Relaxed structures: RhPt2Al2

Superlattices of RhPt2Al2 and RhPt2Ga2 were built with (001) interfaces. Each has n planes of Al and then n of Ga, and n was varied. Indices refer to the conventional cell of the ordered crystal (Cmmm). Each stands free: its atoms and lattice relaxed, so the two kinds of layer share one in-plane lattice. The two pure crystals are given unstrained, in the same structure.

RhPt2Al2 (Cmmm), relaxed in PBEsol (VASP):
{"group": "Cmmm", "cell": {"a": 2.909, "b": 16.702, "c": 2.945}, "sites": [["Al", "4j", 0, 0.4081, 0.5], ["Pt", "4i", 0, 0.1793, 0], ["Rh", "2a", 0, 0, 0]]}

RhPt2AlGa (Cmmm), 1 + 1 superlattice, relaxed in PBEsol (VASP):
{"group": "Cmmm", "cell": {"a": 2.923, "b": 16.754, "c": 5.898}, "sites": [["Al", "4i", 0, 0.4087, 0], ["Ga", "4j", 0, 0.4071, 0.5], ["Pt", "8n", 0, 0.1798, 0.2472], ["Rh", "4k", 0, 0, 0.2502]]}

RhPt2AlGa (Cmmm), 2 + 2 superlattice, relaxed in r2SCAN (VASP):
{"group": "Cmmm", "cell": {"a": 2.931, "b": 16.814, "c": 11.859}, "sites": [["Al", "8n", 0, 0.4087, 0.1239], ["Ga", "8n", 0, 0.4073, 0.3738], ["Pt", "4i", 0, 0.1786, 0], ["Pt", "4j", 0, 0.1797, 0.5], ["Pt", "8n", 0, 0.1792, 0.2469], ["Rh", "2a", 0, 0, 0], ["Rh", "2d", 0, 0, 0.5], ["Rh", "4k", 0, 0, 0.249]]}

RhPt2AlGa (Cmmm), 2 + 2 superlattice, relaxed in PBEsol (VASP):
{"group": "Cmmm", "cell": {"a": 2.922, "b": 16.752, "c": 11.801}, "sites": [["Al", "8n", 0, 0.4085, 0.1241], ["Ga", "8n", 0, 0.4074, 0.3739], ["Pt", "4i", 0, 0.1793, 0], ["Pt", "4j", 0, 0.1803, 0.5], ["Pt", "8n", 0, 0.1798, 0.2474], ["Rh", "2a", 0, 0, 0], ["Rh", "2d", 0, 0, 0.5], ["Rh", "4k", 0, 0, 0.2493]]}

RhPt2Ga2 (Cmmm), relaxed in PBEsol (VASP):
{"group": "Cmmm", "cell": {"a": 2.941, "b": 16.723, "c": 2.966}, "sites": [["Ga", "4j", 0, 0.4074, 0.5], ["Pt", "4i", 0, 0.1802, 0], ["Rh", "2a", 0, 0, 0]]}
